Relaxed structures from a DFT study of S on P's site in AlP (F-43m)

They can include metastable forms, forms that only their symmetry keeps from distorting, and reference structures, such as a clean host or a free molecule. Many lattices were held, and may come from another functional.

A supercell with the defect (32 Al, 31 P and 1 S atoms, charge +1), relaxed in r2SCAN:
64
Lattice="0 10.945 0 -10.945 0 0 0 0 10.945" pbc="T T T"
Al -5.461 0 -0.001
Al -2.747 2.737 -0.001
Al 0 5.484 -0.001
Al -8.208 8.198 -0.001
S -9.577 1.367 1.369
P -4.105 1.368 1.369
P -6.847 4.098 1.379
P -1.363 4.098 1.358
P -9.577 6.84 1.369
P -4.105 6.84 1.369
P -6.847 9.582 1.358
P -1.362 9.583 1.379
Al -2.747 0 2.736
Al -5.461 2.737 2.736
Al -8.208 5.484 2.736
Al -2.736 5.473 2.74
Al -5.472 8.209 2.74
Al 0 8.198 2.736
Al -0.038 2.775 2.774
Al -8.17 10.908 2.774
P -6.847 1.378 4.099
P -1.363 1.357 4.099
P -9.567 4.098 4.099
P -4.104 4.104 4.105
P -6.841 6.841 4.105
P -1.369 6.84 4.105
P -9.588 9.582 4.099
P -4.105 9.576 4.105
Al 0 0 5.483
Al -8.208 2.737 5.483
Al -2.736 2.741 5.472
Al -5.47 5.475 5.474
Al -0.004 5.473 5.472
Al -8.204 8.209 5.472
Al -2.738 8.207 5.474
Al -5.472 10.941 5.472
P -9.577 1.368 6.841
P -4.105 1.368 6.841
P -6.841 4.104 6.842
P -1.369 4.104 6.841
P -9.577 6.84 6.841
P -4.105 6.84 6.841
P -6.841 9.576 6.841
P -1.369 9.576 6.842
Al -8.208 0 8.197
Al -5.472 2.741 8.208
Al 0 2.737 8.197
Al -8.204 5.473 8.208
Al -2.738 5.475 8.207
Al -5.47 8.207 8.207
Al -0.004 8.209 8.208
Al -2.736 10.941 8.208
P -6.847 1.357 9.583
P -1.362 1.378 9.583
P -9.588 4.098 9.583
P -4.105 4.104 9.577
P -6.841 6.84 9.577
P -1.369 6.841 9.577
P -9.567 9.583 9.583
P -4.104 9.576 9.577
Al -8.17 2.775 10.906
Al -5.472 5.473 10.94
Al -2.736 8.209 10.94
Al -0.037 10.908 10.907

A supercell with the defect (108 Al, 107 P and 1 S atoms, charge +1), relaxed in r2SCAN:
216
Lattice="0 16.4175 0 -16.4175 0 0 0 0 16.4175" pbc="T T T"
Al -10.928 0.001 0
Al -2.753 2.736 0.001
Al -5.474 5.474 0
Al 0.001 5.489 0
Al -8.209 8.208 -0.001
Al -2.738 8.21 0
Al -10.943 10.944 0
Al -5.471 10.946 0
Al -13.682 13.665 0.001
Al -8.207 13.68 0
S -15.049 1.368 1.368
P -9.571 1.368 1.368
P -4.111 1.368 1.368
P -12.32 4.097 1.38
P -6.841 4.105 1.368
P -1.361 4.097 1.356
P -15.049 6.847 1.368
P -9.581 6.836 1.369
P -4.1 6.836 1.368
P -12.312 9.577 1.368
P -6.841 9.577 1.368
P -1.369 9.577 1.368
P -15.05 12.307 1.368
P -9.581 12.317 1.368
P -4.1 12.317 1.369
P -6.841 15.048 1.368
P -12.32 15.057 1.356
P -1.361 15.056 1.38
Al -2.753 0 2.736
Al -10.928 2.736 2.735
Al -5.478 2.738 2.738
Al -13.682 5.489 2.735
Al -8.207 5.474 2.736
Al -2.736 5.473 2.741
Al -10.943 8.21 2.736
Al -5.472 8.208 2.736
Al -0.002 8.214 2.738
Al -13.679 10.94 2.738
Al -8.21 10.946 2.736
Al -2.738 10.943 2.736
Al -10.945 13.681 2.741
Al -5.474 13.68 2.736
Al 0 13.665 2.736
Al -8.204 16.416 2.738
Al -0.039 2.775 2.775
Al -13.643 16.379 2.775
P -12.32 1.38 4.097
P -6.841 1.368 4.105
P -1.361 1.356 4.097
P -15.038 4.097 4.097
P -9.576 4.106 4.105
P -4.103 4.102 4.103
P -12.312 6.841 4.105
P -6.84 6.84 4.104
P -1.366 6.839 4.103
P -15.05 9.577 4.105
P -9.577 9.577 4.104
P -4.104 9.576 4.104
P -12.315 12.314 4.103
P -6.841 12.313 4.104
P -1.37 12.312 4.106
P -4.106 15.048 4.106
P -15.062 15.056 4.097
P -9.578 15.051 4.103
Al -5.474 0 5.474
Al 0 0 5.489
Al -13.682 2.736 5.489
Al -8.207 2.736 5.474
Al -2.737 2.741 5.473
Al -10.943 5.474 5.474
Al -5.473 5.474 5.474
Al -0.005 5.473 5.473
Al -13.681 8.21 5.474
Al -8.208 8.209 5.473
Al -2.737 8.209 5.474
Al -10.944 10.945 5.474
Al -5.473 10.944 5.473
Al 0 10.943 5.474
Al -13.676 13.681 5.473
Al -8.208 13.68 5.474
Al -2.738 13.679 5.475
Al -10.945 16.413 5.473
P -15.05 1.368 6.847
P -9.581 1.369 6.836
P -4.1 1.367 6.837
P -12.312 4.105 6.841
P -6.84 4.104 6.84
P -1.366 4.102 6.84
P -15.049 6.836 6.836
P -9.577 6.841 6.841
P -4.104 6.84 6.84
P -12.314 9.577 6.84
P -6.841 9.577 6.841
P -1.368 9.576 6.84
P -15.05 12.317 6.837
P -9.577 12.313 6.84
P -4.105 12.313 6.841
P -6.841 15.05 6.84
P -1.37 15.048 6.842
P -12.315 15.051 6.84
Al -8.21 0 8.208
Al -2.738 0 8.21
Al -10.943 2.736 8.21
Al -5.472 2.737 8.208
Al -0.002 2.738 8.214
Al -13.681 5.474 8.21
Al -8.208 5.473 8.209
Al -2.737 5.474 8.209
Al -10.944 8.21 8.209
Al -5.473 8.209 8.209
Al 0 8.208 8.208
Al -13.681 10.946 8.208
Al -8.208 10.945 8.209
Al -2.737 10.944 8.209
Al -10.944 13.68 8.209
Al -5.473 13.681 8.209
Al 0 13.68 8.21
Al -13.679 16.416 8.214
P -12.312 1.368 9.577
P -6.841 1.368 9.577
P -1.369 1.368 9.577
P -15.049 4.105 9.577
P -9.577 4.104 9.577
P -4.104 4.104 9.577
P -12.314 6.84 9.577
P -6.841 6.84 9.577
P -1.368 6.84 9.577
P -15.049 9.577 9.577
P -9.577 9.577 9.577
P -4.104 9.577 9.577
P -12.314 12.313 9.577
P -6.841 12.313 9.577
P -1.368 12.313 9.578
P -15.05 15.048 9.577
P -9.577 15.05 9.577
P -4.104 15.05 9.578
Al -10.943 0 10.943
Al -5.471 0 10.946
Al -13.679 2.738 10.94
Al -8.209 2.737 10.946
Al -2.738 2.736 10.944
Al -10.944 5.474 10.944
Al -5.473 5.473 10.944
Al 0 5.474 10.943
Al -13.681 8.208 10.946
Al -8.208 8.209 10.944
Al -2.737 8.209 10.944
Al -10.944 10.945 10.944
Al -5.473 10.945 10.945
Al 0 10.946 10.946
Al -13.681 13.68 10.944
Al -8.208 13.681 10.944
Al -2.737 13.68 10.945
Al -0.002 16.416 10.94
P -15.049 1.368 12.307
P -9.581 1.367 12.317
P -4.1 1.369 12.317
P -12.315 4.103 12.314
P -6.841 4.104 12.314
P -1.369 4.106 12.312
P -15.05 6.837 12.317
P -9.577 6.84 12.313
P -4.105 6.841 12.313
P -12.314 9.577 12.314
P -6.841 9.577 12.313
P -1.368 9.577 12.314
P -15.049 12.317 12.317
P -9.577 12.313 12.313
P -4.104 12.313 12.314
P -12.312 15.048 12.312
P -6.84 15.05 12.314
P -1.366 15.051 12.314
Al -13.682 0.001 13.665
Al -8.207 0 13.68
Al -10.944 2.742 13.681
Al -5.474 2.736 13.68
Al 0.001 2.736 13.665
Al -13.676 5.473 13.681
Al -8.208 5.474 13.68
Al -2.738 5.474 13.679
Al -10.944 8.209 13.68
Al -5.473 8.21 13.681
Al 0 8.21 13.68
Al -13.681 10.944 13.68
Al -8.208 10.945 13.681
Al -2.737 10.945 13.68
Al -10.943 13.68 13.679
Al -5.473 13.68 13.68
Al -0.005 13.681 13.681
Al -2.736 16.413 13.681
P -6.841 1.368 15.048
P -4.105 4.105 15.048
P -6.841 6.84 15.05
P -1.369 6.841 15.048
P -15.049 9.577 15.048
P -9.577 9.577 15.05
P -4.104 9.577 15.05
P -12.312 12.312 15.048
P -6.84 12.314 15.05
P -9.576 15.048 15.048
P -12.32 1.357 15.056
P -1.361 1.38 15.057
P -15.061 4.097 15.056
P -9.578 4.103 15.051
P -12.315 6.84 15.051
P -1.366 12.314 15.051
P -15.038 15.057 15.057
P -4.103 15.051 15.051
Al -8.203 2.738 16.415
Al -13.642 2.775 16.378
Al -10.944 5.473 16.412
Al -13.679 8.214 16.415
Al -0.002 10.94 16.416
Al -2.737 13.681 16.413
Al -5.478 16.416 16.416
Al -0.039 16.379 16.379

A supercell with the defect (32 Al, 31 P and 1 S atoms, charge +1), relaxed in HSE06 with r2SCAN's correction to the forces for the k-mesh:
64
Lattice="0 10.9393 0 -10.9393 0 0 0 0 10.9393" pbc="T T T"
Al -5.458 0 -0.001
Al -2.745 2.736 -0.001
Al 0 5.481 -0.001
Al -8.204 8.194 -0.001
S -9.573 1.367 1.368
P -4.103 1.367 1.368
P -6.843 4.096 1.379
P -1.362 4.096 1.357
P -9.572 6.837 1.368
P -4.103 6.837 1.368
P -6.843 9.577 1.357
P -1.362 9.577 1.379
Al -2.745 0 2.734
Al -5.458 2.736 2.735
Al -8.204 5.481 2.735
Al -2.734 5.47 2.738
Al -5.469 8.205 2.738
Al 0 8.194 2.735
Al -0.038 2.774 2.772
Al -8.166 10.902 2.772
P -6.843 1.378 4.097
P -1.362 1.356 4.097
P -9.561 4.096 4.097
P -4.102 4.102 4.103
P -6.837 6.837 4.103
P -1.368 6.836 4.103
P -9.583 9.577 4.097
P -4.103 9.571 4.103
Al 0 0 5.48
Al -8.204 2.736 5.48
Al -2.734 2.739 5.469
Al -5.467 5.472 5.471
Al -0.004 5.47 5.469
Al -8.2 8.205 5.469
Al -2.736 8.203 5.471
Al -5.469 10.936 5.469
P -9.572 1.367 6.838
P -4.103 1.367 6.838
P -6.837 4.102 6.838
P -1.368 4.102 6.837
P -9.572 6.837 6.838
P -4.103 6.837 6.838
P -6.837 9.571 6.837
P -1.368 9.571 6.838
Al -8.204 0 8.193
Al -5.469 2.739 8.204
Al 0 2.736 8.193
Al -8.2 5.47 8.204
Al -2.736 5.472 8.202
Al -5.467 8.203 8.202
Al -0.004 8.205 8.204
Al -2.734 10.936 8.204
P -6.843 1.356 9.578
P -1.362 1.378 9.578
P -9.584 4.096 9.578
P -4.103 4.102 9.572
P -6.837 6.836 9.572
P -1.368 6.837 9.572
P -9.561 9.577 9.578
P -4.102 9.571 9.572
Al -8.166 2.773 10.901
Al -5.469 5.47 10.935
Al -2.734 8.205 10.935
Al -0.037 10.902 10.901

A supercell with the defect (32 Al, 31 P and 1 S atoms, charge +1), relaxed in PBEsol with r2SCAN's correction to the forces for the k-mesh:
64
Lattice="0 10.9427 0 -10.9427 0 0 0 0 10.9427" pbc="T T T"
Al -5.459 0 -0.001
Al -2.747 2.737 -0.001
Al 0 5.484 -0.001
Al -8.206 8.196 -0.001
S -9.575 1.368 1.368
P -4.104 1.367 1.368
P -6.845 4.097 1.38
P -1.362 4.097 1.356
P -9.575 6.839 1.368
P -4.104 6.839 1.368
P -6.845 9.58 1.356
P -1.363 9.58 1.381
Al -2.747 0 2.736
Al -5.459 2.737 2.735
Al -8.206 5.483 2.735
Al -2.734 5.471 2.739
Al -5.472 8.208 2.739
Al 0 8.195 2.736
Al -0.036 2.772 2.772
Al -8.171 10.907 2.771
P -6.845 1.38 4.098
P -1.363 1.355 4.099
P -9.563 4.097 4.098
P -4.103 4.104 4.104
P -6.839 6.84 4.104
P -1.369 6.837 4.105
P -9.588 9.58 4.099
P -4.105 9.574 4.105
Al 0 0 5.483
Al -8.206 2.737 5.482
Al -2.735 2.74 5.47
Al -5.469 5.474 5.473
Al -0.003 5.471 5.47
Al -8.203 8.208 5.47
Al -2.737 8.206 5.473
Al -5.472 10.939 5.47
P -9.575 1.367 6.84
P -4.104 1.367 6.84
P -6.839 4.104 6.84
P -1.369 4.104 6.839
P -9.576 6.839 6.84
P -4.104 6.839 6.84
P -6.839 9.574 6.839
P -1.369 9.574 6.841
Al -8.206 0 8.195
Al -5.471 2.74 8.207
Al 0 2.737 8.195
Al -8.202 5.471 8.207
Al -2.737 5.474 8.205
Al -5.469 8.206 8.205
Al -0.003 8.208 8.207
Al -2.734 10.939 8.207
P -6.845 1.355 9.581
P -1.362 1.38 9.581
P -9.587 4.098 9.581
P -4.105 4.104 9.575
P -6.839 6.838 9.575
P -1.369 6.84 9.575
P -9.563 9.58 9.581
P -4.103 9.574 9.575
Al -8.17 2.772 10.906
Al -5.471 5.471 10.938
Al -2.734 8.208 10.938
Al -0.036 10.907 10.907
